Relaxed structures: ZrGeO4

Biaxial strain was applied to ZrGeO4 in the (001) plane. Positive strain is tensile. Indices refer to the conventional cell of the ordered crystal (I41/amd). The atoms and the rest of the lattice relaxed, so that the only stress is the imposed one.

ZrGeO4 (I41/amd), relaxed in optPBE-vdW (VASP):
{"group": "I4_1/amd", "origin": 2, "cell": {"a": 6.771, "c": 6.355}, "sites": [["Ge", "4a", 0, 0.25, 0.875], ["O", "16h", 0, 0.0625, 0.6813], ["Zr", "4b", 0, 0.25, 0.375]]}

ZrGeO4 (I41/amd), relaxed in optB88-vdW (SIESTA):
{"group": "I4_1/amd", "origin": 2, "cell": {"a": 6.765, "c": 6.381}, "sites": [["Ge", "4a", 0, 0.25, 0.875], ["O", "16h", 0, 0.0627, 0.678], ["Zr", "4b", 0, 0.25, 0.375]]}

ZrGeO4 (I41/amd), -1% biaxial strain in the (001) plane, relaxed in r2SCAN (our DFT code):
{"group": "I4_1/amd", "origin": 2, "cell": {"a": 6.645, "c": 6.319}, "sites": [["Ge", "4a", 0, 0.25, 0.875], ["O", "16h", 0, 0.062, 0.6835], ["Zr", "4b", 0, 0.25, 0.375]]}

ZrGeO4 (I41/amd), -1% biaxial strain in the (001) plane, relaxed in PBEsol (our DFT code):
{"group": "I4_1/amd", "origin": 2, "cell": {"a": 6.64, "c": 6.305}, "sites": [["Ge", "4a", 0, 0.25, 0.875], ["O", "16h", 0, 0.0624, 0.6806], ["Zr", "4b", 0, 0.25, 0.375]]}

ZrGeO4 (I41/amd), -1% biaxial strain in the (001) plane, relaxed in optPBE-vdW (VASP):
{"group": "I4_1/amd", "origin": 2, "cell": {"a": 6.703, "c": 6.398}, "sites": [["Ge", "4a", 0, 0.25, 0.875], ["O", "16h", 0, 0.062, 0.682], ["Zr", "4b", 0, 0.25, 0.375]]}

ZrGeO4 (I41/amd), -1% biaxial strain in the (001) plane, relaxed in optB88-vdW (SIESTA):
{"group": "I4_1/amd", "origin": 2, "cell": {"a": 6.698, "c": 6.422}, "sites": [["Ge", "4a", 0, 0.25, 0.875], ["O", "16h", 0, 0.0623, 0.6787], ["Zr", "4b", 0, 0.25, 0.375]]}

ZrGeO4 (I41/amd), -0.5% biaxial strain in the (001) plane, relaxed in r2SCAN (our DFT code):
{"group": "I4_1/amd", "origin": 2, "cell": {"a": 6.679, "c": 6.297}, "sites": [["Ge", "4a", 0, 0.25, 0.875], ["O", "16h", 0, 0.0623, 0.6831], ["Zr", "4b", 0, 0.25, 0.375]]}

ZrGeO4 (I41/amd), -0.5% biaxial strain in the (001) plane, relaxed in PBEsol (our DFT code):
{"group": "I4_1/amd", "origin": 2, "cell": {"a": 6.673, "c": 6.283}, "sites": [["Ge", "4a", 0, 0.25, 0.875], ["O", "16h", 0, 0.0626, 0.6803], ["Zr", "4b", 0, 0.25, 0.375]]}

ZrGeO4 (I41/amd), -0.5% biaxial strain in the (001) plane, relaxed in optPBE-vdW (VASP):
{"group": "I4_1/amd", "origin": 2, "cell": {"a": 6.737, "c": 6.376}, "sites": [["Ge", "4a", 0, 0.25, 0.875], ["O", "16h", 0, 0.0623, 0.6816], ["Zr", "4b", 0, 0.25, 0.375]]}

ZrGeO4 (I41/amd), -0.5% biaxial strain in the (001) plane, relaxed in optB88-vdW (SIESTA):
{"group": "I4_1/amd", "origin": 2, "cell": {"a": 6.732, "c": 6.402}, "sites": [["Ge", "4a", 0, 0.25, 0.875], ["O", "16h", 0, 0.0625, 0.6784], ["Zr", "4b", 0, 0.25, 0.375]]}

ZrGeO4 (I41/amd), +0.5% biaxial strain in the (001) plane, relaxed in r2SCAN (our DFT code):
{"group": "I4_1/amd", "origin": 2, "cell": {"a": 6.746, "c": 6.255}, "sites": [["Ge", "4a", 0, 0.25, 0.875], ["O", "16h", 0, 0.0629, 0.6825], ["Zr", "4b", 0, 0.25, 0.375]]}

ZrGeO4 (I41/amd), +0.5% biaxial strain in the (001) plane, relaxed in PBEsol (our DFT code):
{"group": "I4_1/amd", "origin": 2, "cell": {"a": 6.74, "c": 6.242}, "sites": [["Ge", "4a", 0, 0.25, 0.875], ["O", "16h", 0, 0.0632, 0.6797], ["Zr", "4b", 0, 0.25, 0.375]]}

ZrGeO4 (I41/amd), +0.5% biaxial strain in the (001) plane, relaxed in optPBE-vdW (VASP):
{"group": "I4_1/amd", "origin": 2, "cell": {"a": 6.805, "c": 6.334}, "sites": [["Ge", "4a", 0, 0.25, 0.875], ["O", "16h", 0, 0.0629, 0.6809], ["Zr", "4b", 0, 0.25, 0.375]]}

ZrGeO4 (I41/amd), +0.5% biaxial strain in the (001) plane, relaxed in optB88-vdW (SIESTA):
{"group": "I4_1/amd", "origin": 2, "cell": {"a": 6.799, "c": 6.361}, "sites": [["Ge", "4a", 0, 0.25, 0.875], ["O", "16h", 0, 0.063, 0.6777], ["Zr", "4b", 0, 0.25, 0.375]]}

ZrGeO4 (I41/amd), +1% biaxial strain in the (001) plane, relaxed in r2SCAN (our DFT code):
{"group": "I4_1/amd", "origin": 2, "cell": {"a": 6.779, "c": 6.235}, "sites": [["Ge", "4a", 0, 0.25, 0.875], ["O", "16h", 0, 0.0633, 0.6821], ["Zr", "4b", 0, 0.25, 0.375]]}

ZrGeO4 (I41/amd), +1% biaxial strain in the (001) plane, relaxed in PBEsol (our DFT code):
{"group": "I4_1/amd", "origin": 2, "cell": {"a": 6.774, "c": 6.223}, "sites": [["Ge", "4a", 0, 0.25, 0.875], ["O", "16h", 0, 0.0635, 0.6793], ["Zr", "4b", 0, 0.25, 0.375]]}

ZrGeO4 (I41/amd), +1% biaxial strain in the (001) plane, relaxed in optPBE-vdW (VASP):
{"group": "I4_1/amd", "origin": 2, "cell": {"a": 6.839, "c": 6.315}, "sites": [["Ge", "4a", 0, 0.25, 0.875], ["O", "16h", 0, 0.0632, 0.6805], ["Zr", "4b", 0, 0.25, 0.375]]}

ZrGeO4 (I41/amd), +1% biaxial strain in the (001) plane, relaxed in optB88-vdW (SIESTA):
{"group": "I4_1/amd", "origin": 2, "cell": {"a": 6.833, "c": 6.342}, "sites": [["Ge", "4a", 0, 0.25, 0.875], ["O", "16h", 0, 0.0633, 0.6773], ["Zr", "4b", 0, 0.25, 0.375]]}

ZrGeO4 (I41/amd), +1% biaxial strain in the (001) plane, other dimensions held, relaxed in r2SCAN (our DFT code):
{"group": "I4_1/amd", "origin": 2, "cell": {"a": 6.779, "c": 6.276}, "sites": [["Ge", "4a", 0, 0.25, 0.875], ["O", "16h", 0, 0.0634, 0.6823], ["Zr", "4b", 0, 0.25, 0.375]]}

ZrGeO4 (I41/amd), +1% biaxial strain in the (001) plane, other dimensions held, relaxed in PBEsol (our DFT code):
{"group": "I4_1/amd", "origin": 2, "cell": {"a": 6.774, "c": 6.262}, "sites": [["Ge", "4a", 0, 0.25, 0.875], ["O", "16h", 0, 0.0636, 0.6795], ["Zr", "4b", 0, 0.25, 0.375]]}

ZrGeO4 (I41/amd), +1% biaxial strain in the (001) plane, other dimensions held, relaxed in optPBE-vdW (VASP):
{"group": "I4_1/amd", "origin": 2, "cell": {"a": 6.839, "c": 6.355}, "sites": [["Ge", "4a", 0, 0.25, 0.875], ["O", "16h", 0, 0.0633, 0.6807], ["Zr", "4b", 0, 0.25, 0.375]]}

ZrGeO4 (I41/amd), +1% biaxial strain in the (001) plane, other dimensions held, relaxed in optB88-vdW (SIESTA):
{"group": "I4_1/amd", "origin": 2, "cell": {"a": 6.833, "c": 6.381}, "sites": [["Ge", "4a", 0, 0.25, 0.875], ["O", "16h", 0, 0.0634, 0.6774], ["Zr", "4b", 0, 0.25, 0.375]]}
